Relaxed structures: YCl3

In YCl3, every Y atom was replaced by Sc, Lu or Bi. Each began in the structure of YCl3, and the atoms and the lattice relaxed within its symmetry.

YCl3 (Pmmn), unstable to distortion according to a learned potential, relaxed in HSE06+D3 (VASP):
{"group": "Pmmn", "origin": 2, "cell": {"a": 3.599, "b": 6.951, "c": 9.263}, "sites": [["Cl", "2b", 0.25, 0.75, 0.0037], ["Cl", "4e", 0.25, 0.5096, 0.6845], ["Y", "2a", 0.25, 0.25, 0.2101]]}

YCl3 (Pmmn), unstable to distortion according to a learned potential, relaxed in rev-vdW-DF2 (VASP):
{"group": "Pmmn", "origin": 2, "cell": {"a": 3.611, "b": 6.705, "c": 8.868}, "sites": [["Cl", "2b", 0.25, 0.75, 0.0179], ["Cl", "4e", 0.25, 0.5027, 0.6799], ["Y", "2a", 0.25, 0.25, 0.2076]]}

YCl3 (Pmmn), unstable to distortion according to a learned potential, relaxed in r2SCAN+D3(BJ) (VASP):
{"group": "Pmmn", "origin": 2, "cell": {"a": 3.615, "b": 6.733, "c": 8.895}, "sites": [["Cl", "2b", 0.25, 0.75, 0.0163], ["Cl", "4e", 0.25, 0.5036, 0.6806], ["Y", "2a", 0.25, 0.25, 0.2082]]}

YCl3 (Pmmn), unstable to distortion according to a learned potential, relaxed in LDA (Quantum ESPRESSO):
{"group": "Pmmn", "origin": 2, "cell": {"a": 3.559, "b": 6.498, "c": 8.609}, "sites": [["Cl", "2b", 0.25, 0.75, 0.0243], ["Cl", "4e", 0.25, 0.0001, 0.6794], ["Y", "2a", 0.25, 0.25, 0.2052]]}

YCl3 (Pmmn), unstable to distortion according to a learned potential, relaxed in optPBE-vdW (VASP):
{"group": "Pmmn", "origin": 2, "cell": {"a": 3.636, "b": 6.837, "c": 9.036}, "sites": [["Cl", "2b", 0.25, 0.75, 0.0129], ["Cl", "4e", 0.25, 0.5047, 0.6802], ["Y", "2a", 0.25, 0.25, 0.2096]]}

YCl3 (Pmmn), unstable to distortion according to a learned potential, relaxed in vdW-DF (SIESTA):
{"group": "Pmmn", "origin": 2, "cell": {"a": 3.668, "b": 6.869, "c": 9.03}, "sites": [["Cl", "2b", 0.25, 0.75, 0.0119], ["Cl", "4e", 0.25, 0.5036, 0.6781], ["Y", "2a", 0.25, 0.25, 0.2122]]}

ScCl3 (Pmmn), unstable to distortion according to a learned potential, relaxed in HSE06+D3 (VASP):
{"group": "Pmmn", "origin": 2, "cell": {"a": 3.335, "b": 7.0, "c": 9.271}, "sites": [["Cl", "2b", 0.25, 0.75, 0.9911], ["Cl", "4e", 0.25, 0.5196, 0.6876], ["Sc", "2a", 0.25, 0.25, 0.2119]]}

ScCl3 (Pmmn), unstable to distortion according to a learned potential, relaxed in rev-vdW-DF2 (VASP):
{"group": "Pmmn", "origin": 2, "cell": {"a": 3.338, "b": 6.733, "c": 8.871}, "sites": [["Cl", "2b", 0.25, 0.75, 0.004], ["Cl", "4e", 0.25, 0.5109, 0.6841], ["Sc", "2a", 0.25, 0.25, 0.2094]]}

ScCl3 (Pmmn), unstable to distortion according to a learned potential, relaxed in r2SCAN+D3(BJ) (VASP):
{"group": "Pmmn", "origin": 2, "cell": {"a": 3.342, "b": 6.756, "c": 8.882}, "sites": [["Cl", "2b", 0.25, 0.75, 0.0034], ["Cl", "4e", 0.25, 0.5119, 0.6844], ["Sc", "2a", 0.25, 0.25, 0.2097]]}

ScCl3 (Pmmn), unstable to distortion according to a learned potential, relaxed in optPBE-vdW (VASP):
{"group": "Pmmn", "origin": 2, "cell": {"a": 3.364, "b": 6.854, "c": 9.048}, "sites": [["Cl", "2b", 0.25, 0.75, 0.9991], ["Cl", "4e", 0.25, 0.5131, 0.6841], ["Sc", "2a", 0.25, 0.25, 0.2114]]}

ScCl3 (Pmmn), unstable to distortion according to a learned potential, relaxed in vdW-DF (SIESTA):
{"group": "Pmmn", "origin": 2, "cell": {"a": 3.39, "b": 6.846, "c": 9.031}, "sites": [["Cl", "2b", 0.25, 0.75, 0.9983], ["Cl", "4e", 0.25, 0.5112, 0.6815], ["Sc", "2a", 0.25, 0.25, 0.2137]]}

LuCl3 (Pmmn), unstable to distortion according to a learned potential, relaxed in HSE06+D3 (VASP):
{"group": "Pmmn", "origin": 2, "cell": {"a": 3.517, "b": 6.976, "c": 9.271}, "sites": [["Cl", "2b", 0.25, 0.75, 0.0008], ["Cl", "4e", 0.25, 0.5118, 0.6853], ["Lu", "2a", 0.25, 0.25, 0.2104]]}

LuCl3 (Pmmn), unstable to distortion according to a learned potential, relaxed in rev-vdW-DF2 (VASP):
{"group": "Pmmn", "origin": 2, "cell": {"a": 3.506, "b": 6.74, "c": 8.9}, "sites": [["Cl", "2b", 0.25, 0.75, 0.0127], ["Cl", "4e", 0.25, 0.5052, 0.6814], ["Lu", "2a", 0.25, 0.25, 0.2085]]}

LuCl3 (Pmmn), unstable to distortion according to a learned potential, relaxed in r2SCAN+D3(BJ) (VASP):
{"group": "Pmmn", "origin": 2, "cell": {"a": 3.508, "b": 6.762, "c": 8.921}, "sites": [["Cl", "2b", 0.25, 0.75, 0.0113], ["Cl", "4e", 0.25, 0.5061, 0.6819], ["Lu", "2a", 0.25, 0.25, 0.2089]]}

LuCl3 (Pmmn), unstable to distortion according to a learned potential, relaxed in optPBE-vdW (VASP):
{"group": "Pmmn", "origin": 2, "cell": {"a": 3.535, "b": 6.868, "c": 9.071}, "sites": [["Cl", "2b", 0.25, 0.75, 0.0077], ["Cl", "4e", 0.25, 0.5072, 0.6815], ["Lu", "2a", 0.25, 0.25, 0.2105]]}

LuCl3 (Pmmn), unstable to distortion according to a learned potential, relaxed in vdW-DF (SIESTA):
{"group": "Pmmn", "origin": 2, "cell": {"a": 3.582, "b": 6.9, "c": 9.094}, "sites": [["Cl", "2b", 0.25, 0.75, 0.0067], ["Cl", "4e", 0.25, 0.5054, 0.6793], ["Lu", "2a", 0.25, 0.25, 0.213]]}

BiCl3 (Pmmn), unstable to distortion according to a learned potential, relaxed in HSE06+D3 (VASP) (doubtful: two programs disagree under rev-vdW-DF2):
{"group": "Pmmn", "origin": 2, "cell": {"a": 3.71, "b": 6.999, "c": 9.285}, "sites": [["Bi", "2a", 0.25, 0.25, 0.2086], ["Cl", "2b", 0.25, 0.75, 0.0124], ["Cl", "4e", 0.25, 0.5058, 0.6801]]}

BiCl3 (Pmmn), unstable to distortion according to a learned potential, relaxed in rev-vdW-DF2 (VASP) (doubtful: two programs disagree under rev-vdW-DF2):
{"group": "Pmmn", "origin": 2, "cell": {"a": 3.743, "b": 6.773, "c": 8.913}, "sites": [["Bi", "2a", 0.25, 0.25, 0.2054], ["Cl", "2b", 0.25, 0.75, 0.0285], ["Cl", "4e", 0.25, 0.0005, 0.6741]]}

BiCl3 (Pmmn), unstable to distortion according to a learned potential, relaxed in r2SCAN+D3(BJ) (VASP) (doubtful: two programs disagree under rev-vdW-DF2):
{"group": "Pmmn", "origin": 2, "cell": {"a": 3.725, "b": 6.777, "c": 8.938}, "sites": [["Bi", "2a", 0.25, 0.25, 0.2057], ["Cl", "2b", 0.25, 0.75, 0.0265], ["Cl", "4e", 0.25, 0.5005, 0.6755]]}

BiCl3 (Pmmn), unstable to distortion according to a learned potential, relaxed in LDA (Quantum ESPRESSO):
{"group": "Pmmn", "origin": 2, "cell": {"a": 3.693, "b": 6.554, "c": 8.66}, "sites": [["Bi", "2a", 0.25, 0.25, 0.2025], ["Cl", "2b", 0.25, 0.75, 0.0357], ["Cl", "4e", 0.25, 0.0028, 0.673]]}

BiCl3 (Pmmn), unstable to distortion according to a learned potential, relaxed in optPBE-vdW (VASP):
{"group": "Pmmn", "origin": 2, "cell": {"a": 3.769, "b": 6.923, "c": 9.086}, "sites": [["Bi", "2a", 0.25, 0.25, 0.2079], ["Cl", "2b", 0.25, 0.75, 0.0225], ["Cl", "4e", 0.25, 0.5011, 0.6749]]}

BiCl3 (Pmmn), unstable to distortion according to a learned potential, relaxed in vdW-DF (SIESTA):
{"group": "Pmmn", "origin": 2, "cell": {"a": 3.845, "b": 6.899, "c": 9.003}, "sites": [["Bi", "2a", 0.25, 0.25, 0.2093], ["Cl", "2b", 0.25, 0.75, 0.0253], ["Cl", "4e", 0.25, 0.0017, 0.6711]]}

ScCl3 (Pmmn), held on the lattice of YCl3, relaxed in HSE06+D3 (VASP):
{"group": "Pmmn", "origin": 2, "cell": {"a": 3.599, "b": 6.95, "c": 9.263}, "sites": [["Cl", "2b", 0.25, 0.75, 0.9901], ["Cl", "4e", 0.25, 0.5231, 0.692], ["Sc", "2a", 0.25, 0.25, 0.2097]]}

ScCl3 (Pmmn), held on the lattice of YCl3, relaxed in rev-vdW-DF2 (VASP):
{"group": "Pmmn", "origin": 2, "cell": {"a": 3.611, "b": 6.704, "c": 8.869}, "sites": [["Cl", "2b", 0.25, 0.75, 0.0029], ["Cl", "4e", 0.25, 0.5152, 0.6886], ["Sc", "2a", 0.25, 0.25, 0.2074]]}

ScCl3 (Pmmn), held on the lattice of YCl3, relaxed in r2SCAN+D3(BJ) (VASP):
{"group": "Pmmn", "origin": 2, "cell": {"a": 3.615, "b": 6.732, "c": 8.896}, "sites": [["Cl", "2b", 0.25, 0.75, 0.0029], ["Cl", "4e", 0.25, 0.5162, 0.6899], ["Sc", "2a", 0.25, 0.25, 0.2068]]}

ScCl3 (Pmmn), held on the lattice of YCl3, relaxed in optPBE-vdW (VASP):
{"group": "Pmmn", "origin": 2, "cell": {"a": 3.636, "b": 6.836, "c": 9.038}, "sites": [["Cl", "2b", 0.25, 0.75, 0.9979], ["Cl", "4e", 0.25, 0.5174, 0.6879], ["Sc", "2a", 0.25, 0.25, 0.2098]]}

ScCl3 (Pmmn), held on the lattice of YCl3, relaxed in vdW-DF (SIESTA):
{"group": "Pmmn", "origin": 2, "cell": {"a": 3.668, "b": 6.869, "c": 9.032}, "sites": [["Cl", "2b", 0.25, 0.75, 0.9968], ["Cl", "4e", 0.25, 0.5165, 0.6847], ["Sc", "2a", 0.25, 0.25, 0.2127]]}
